Relaxed structures: BaSn

In BaSn, every Ba atom was replaced by K or Ca. Each began in the structure of BaSn, and the atoms and the lattice relaxed within its symmetry.

BaSn (Cmcm), relaxed in PBE (CP2K):
{"group": "Cmcm", "cell": {"a": 5.379, "b": 12.77, "c": 4.749}, "sites": [["Ba", "4c", 0, 0.1348, 0.75], ["Sn", "4c", 0, 0.4262, 0.75]]}

KSn (Cmcm), relaxed in PBEsol (our DFT code):
{"group": "Cmcm", "cell": {"a": 5.441, "b": 12.961, "c": 4.511}, "sites": [["K", "4c", 0, 0.1469, 0.75], ["Sn", "4c", 0, 0.4341, 0.75]]}

KSn (Cmcm), relaxed in LDA (VASP):
{"group": "Cmcm", "cell": {"a": 5.293, "b": 12.739, "c": 4.468}, "sites": [["K", "4c", 0, 0.1477, 0.75], ["Sn", "4c", 0, 0.4331, 0.75]]}

KSn (Cmcm), relaxed in r2SCAN (our DFT code):
{"group": "Cmcm", "cell": {"a": 5.515, "b": 13.106, "c": 4.537}, "sites": [["K", "4c", 0, 0.1466, 0.75], ["Sn", "4c", 0, 0.4348, 0.75]]}

KSn (Cmcm), relaxed in PBE (CP2K):
{"group": "Cmcm", "cell": {"a": 5.582, "b": 13.155, "c": 4.602}, "sites": [["K", "4c", 0, 0.146, 0.75], ["Sn", "4c", 0, 0.4336, 0.75]]}

CaSn (Cmcm), relaxed in LDA (VASP):
{"group": "Cmcm", "cell": {"a": 4.679, "b": 11.303, "c": 4.288}, "sites": [["Ca", "4c", 0, 0.1339, 0.75], ["Sn", "4c", 0, 0.414, 0.75]]}

CaSn (Cmcm), relaxed in r2SCAN (our DFT code):
{"group": "Cmcm", "cell": {"a": 4.823, "b": 11.501, "c": 4.373}, "sites": [["Ca", "4c", 0, 0.1332, 0.75], ["Sn", "4c", 0, 0.4155, 0.75]]}

CaSn (Cmcm), held on the lattice of BaSn, relaxed in r2SCAN (our DFT code):
{"group": "Cmcm", "cell": {"a": 5.372, "b": 12.63, "c": 4.711}, "sites": [["Ca", "4c", 0, 0.1255, 0.75], ["Sn", "4c", 0, 0.4213, 0.75]]}

CaSn (Cmcm), held on the lattice of BaSn, relaxed in PBE (CP2K):
{"group": "Cmcm", "cell": {"a": 5.38, "b": 12.768, "c": 4.749}, "sites": [["Ca", "4c", 0, 0.1264, 0.75], ["Sn", "4c", 0, 0.4194, 0.75]]}
